Crystal record: CuAg7Ge (Imm2)

CuAg7Ge was built from Cu8Ge (I4/mmm) by replacing 87.5% of the Cu by Ag in an ordered pattern.

The geometry is from r2SCAN (500 eV cutoff) under symmetry constraints. Values from the hybrid HSE06, PBEsol and the machine-learned potential SevenNet-0 follow a separate relaxation.

Computing times, on virtual CPUs of a shared AMD EPYC server
Method | k-points | One run
r2SCAN | 9×9×9 | 3.8 min on 1 CPU
PBEsol | 9×9×9 | 2.6 min on 1 CPU
HSE06 | 9×9×9 | 93 s on 16 CPUs
SevenNet-0 | n/a | under 1 s on 1 CPU
One run is the wall time to compute the 9-atom cell from scratch, at fixed geometry with those k-points, plus any analysis of its bands, orbitals and charges, which differs between methods.

HSE06 tends to make a metal's bands too wide and its moments too large, so a GGA is often nearer to measurement. The density of states is a broadened average over interpolated bands, and can be 20% or more from the value at the Fermi level itself.

The crystal is orthorhombic (Imm2). Its primitive cell in extended XYZ format, in Å:
9
Lattice="-4.314 4.2937 2.0258 4.314 -4.2937 2.0258 4.314 4.2937 -2.0258" pbc="T T T"
Ag 2.906 2.838 0
Ag 1.462 1.428 2.026
Ag 5.722 2.838 0
Ag 2.852 5.722 0
Ag 2.913 0.037 0
Ag 5.715 0.037 0
Ag 0 2.901 0
Cu 0 5.76 0
Ge 0 8.494 0

Formation energy (eV/atom): r2SCAN gives 0.098, HSE06 gives 0.072, PBEsol gives 0.058, SevenNet-0 gives 0.061
Volume per atom (Å³): r2SCAN gives 16.68, HSE06 gives 17.06, PBEsol gives 16.13, SevenNet-0 gives 17.38
Bulk modulus (GPa): PBEsol gives 118, SevenNet-0 gives 90
Density of states within 0.4 eV of E_F (states/eV per atom): r2SCAN gives 0.27, HSE06 gives 0.23, PBEsol gives 0.28
Shear modulus (GPa): PBEsol gives 29, SevenNet-0 gives 14
Debye temperature from elasticity (K): PBEsol gives 223, SevenNet-0 gives 157

It has no band gap in r2SCAN, and the states at the Fermi level are mainly Ag s and Ge p. It has none in HSE06 either.

At 0 K, r2SCAN finds no imaginary vibration at the zone centre. In r2SCAN it is unstable against its elements.